Relaxed structures: GaAl4PAs4

Biaxial strain was applied to GaAl4PAs4 in the (0001) plane. Positive strain is tensile. Indices refer to the conventional cell of the ordered crystal (R3m). The atoms and the rest of the lattice relaxed, so that the only stress is the imposed one.

GaAl4PAs4 (R3m), relaxed in PBE:
{"group": "R3m", "cell": {"a": 4.021, "c": 49.233}, "sites": [["Al", "3a", 0, 0, 0.2008], ["Al", "3a", 0, 0, 0.6016], ["Al", "3a", 0, 0, 0.8001], ["Al", "3a", 0, 0, 0.9984], ["As", "3a", 0, 0, 0.1504], ["As", "3a", 0, 0, 0.3487], ["As", "3a", 0, 0, 0.5512], ["As", "3a", 0, 0, 0.7498], ["Ga", "3a", 0, 0, 0.3992], ["P", "3a", 0, 0, 0.9498]]}

GaAl4PAs4 (R3m), -2% biaxial strain in the (0001) plane, relaxed in PBE:
{"group": "R3m", "cell": {"a": 3.941, "c": 49.72}, "sites": [["Al", "3a", 0, 0, 0.2005], ["Al", "3a", 0, 0, 0.6013], ["Al", "3a", 0, 0, 0.7998], ["Al", "3a", 0, 0, 0.9982], ["As", "3a", 0, 0, 0.1507], ["As", "3a", 0, 0, 0.349], ["As", "3a", 0, 0, 0.5515], ["As", "3a", 0, 0, 0.75], ["Ga", "3a", 0, 0, 0.3989], ["P", "3a", 0, 0, 0.9501]]}

GaAl4PAs4 (R3m), -2% biaxial strain in the (0001) plane, relaxed in r2SCAN:
{"group": "R3m", "cell": {"a": 3.906, "c": 49.272}, "sites": [["Al", "3a", 0, 0, 0.2004], ["Al", "3a", 0, 0, 0.6012], ["Al", "3a", 0, 0, 0.7996], ["Al", "3a", 0, 0, 0.9984], ["As", "3a", 0, 0, 0.1506], ["As", "3a", 0, 0, 0.3493], ["As", "3a", 0, 0, 0.5514], ["As", "3a", 0, 0, 0.7499], ["Ga", "3a", 0, 0, 0.3989], ["P", "3a", 0, 0, 0.9502]]}

GaAl4PAs4 (R3m), -1% biaxial strain in the (0001) plane, relaxed in PBE:
{"group": "R3m", "cell": {"a": 3.981, "c": 49.472}, "sites": [["Al", "3a", 0, 0, 0.2007], ["Al", "3a", 0, 0, 0.6014], ["Al", "3a", 0, 0, 0.7999], ["Al", "3a", 0, 0, 0.9983], ["As", "3a", 0, 0, 0.1506], ["As", "3a", 0, 0, 0.3489], ["As", "3a", 0, 0, 0.5513], ["As", "3a", 0, 0, 0.7499], ["Ga", "3a", 0, 0, 0.399], ["P", "3a", 0, 0, 0.95]]}

GaAl4PAs4 (R3m), -1% biaxial strain in the (0001) plane, relaxed in r2SCAN:
{"group": "R3m", "cell": {"a": 3.946, "c": 49.028}, "sites": [["Al", "3a", 0, 0, 0.0015], ["Al", "3a", 0, 0, 0.2002], ["Al", "3a", 0, 0, 0.3987], ["Al", "3a", 0, 0, 0.7995], ["As", "3a", 0, 0, 0.2502], ["As", "3a", 0, 0, 0.4488], ["As", "3a", 0, 0, 0.6509], ["As", "3a", 0, 0, 0.8495], ["Ga", "3a", 0, 0, 0.6009], ["P", "3a", 0, 0, 0.0499]]}

GaAl4PAs4 (R3m), +1% biaxial strain in the (0001) plane, relaxed in PBE:
{"group": "R3m", "cell": {"a": 4.062, "c": 49.003}, "sites": [["Al", "3a", 0, 0, 0.2009], ["Al", "3a", 0, 0, 0.6017], ["Al", "3a", 0, 0, 0.8003], ["Al", "3a", 0, 0, 0.9985], ["As", "3a", 0, 0, 0.1503], ["As", "3a", 0, 0, 0.3485], ["As", "3a", 0, 0, 0.551], ["As", "3a", 0, 0, 0.7497], ["Ga", "3a", 0, 0, 0.3993], ["P", "3a", 0, 0, 0.9497]]}

GaAl4PAs4 (R3m), +1% biaxial strain in the (0001) plane, relaxed in r2SCAN:
{"group": "R3m", "cell": {"a": 4.025, "c": 48.564}, "sites": [["Al", "3a", 0, 0, 0.2008], ["Al", "3a", 0, 0, 0.6016], ["Al", "3a", 0, 0, 0.8001], ["Al", "3a", 0, 0, 0.9988], ["As", "3a", 0, 0, 0.1502], ["As", "3a", 0, 0, 0.3488], ["As", "3a", 0, 0, 0.5509], ["As", "3a", 0, 0, 0.7495], ["Ga", "3a", 0, 0, 0.3993], ["P", "3a", 0, 0, 0.9498]]}

GaAl4PAs4 (R3m), +2% biaxial strain in the (0001) plane, relaxed in PBE:
{"group": "R3m", "cell": {"a": 4.102, "c": 48.782}, "sites": [["Al", "3a", 0, 0, 0.0013], ["Al", "3a", 0, 0, 0.1996], ["Al", "3a", 0, 0, 0.3982], ["Al", "3a", 0, 0, 0.7989], ["As", "3a", 0, 0, 0.2504], ["As", "3a", 0, 0, 0.4491], ["As", "3a", 0, 0, 0.6516], ["As", "3a", 0, 0, 0.8498], ["Ga", "3a", 0, 0, 0.6006], ["P", "3a", 0, 0, 0.0504]]}

GaAl4PAs4 (R3m), +2% biaxial strain in the (0001) plane, relaxed in r2SCAN:
{"group": "R3m", "cell": {"a": 4.065, "c": 48.345}, "sites": [["Al", "3a", 0, 0, 0.201], ["Al", "3a", 0, 0, 0.6017], ["Al", "3a", 0, 0, 0.8003], ["Al", "3a", 0, 0, 0.9989], ["As", "3a", 0, 0, 0.15], ["As", "3a", 0, 0, 0.3486], ["As", "3a", 0, 0, 0.5508], ["As", "3a", 0, 0, 0.7495], ["Ga", "3a", 0, 0, 0.3995], ["P", "3a", 0, 0, 0.9497]]}

GaAl4PAs4 (R3m), +2% biaxial strain in the (0001) plane, other dimensions held, relaxed in PBE:
{"group": "R3m", "cell": {"a": 4.102, "c": 49.233}, "sites": [["Al", "3a", 0, 0, 0.0014], ["Al", "3a", 0, 0, 0.1997], ["Al", "3a", 0, 0, 0.3983], ["Al", "3a", 0, 0, 0.799], ["As", "3a", 0, 0, 0.2503], ["As", "3a", 0, 0, 0.449], ["As", "3a", 0, 0, 0.6515], ["As", "3a", 0, 0, 0.8497], ["Ga", "3a", 0, 0, 0.6007], ["P", "3a", 0, 0, 0.0503]]}

GaAl4PAs4 (R3m), +2% biaxial strain in the (0001) plane, other dimensions held, relaxed in r2SCAN:
{"group": "R3m", "cell": {"a": 4.065, "c": 48.794}, "sites": [["Al", "3a", 0, 0, 0.2009], ["Al", "3a", 0, 0, 0.6016], ["Al", "3a", 0, 0, 0.8002], ["Al", "3a", 0, 0, 0.9988], ["As", "3a", 0, 0, 0.1501], ["As", "3a", 0, 0, 0.3487], ["As", "3a", 0, 0, 0.5509], ["As", "3a", 0, 0, 0.7495], ["Ga", "3a", 0, 0, 0.3994], ["P", "3a", 0, 0, 0.9498]]}
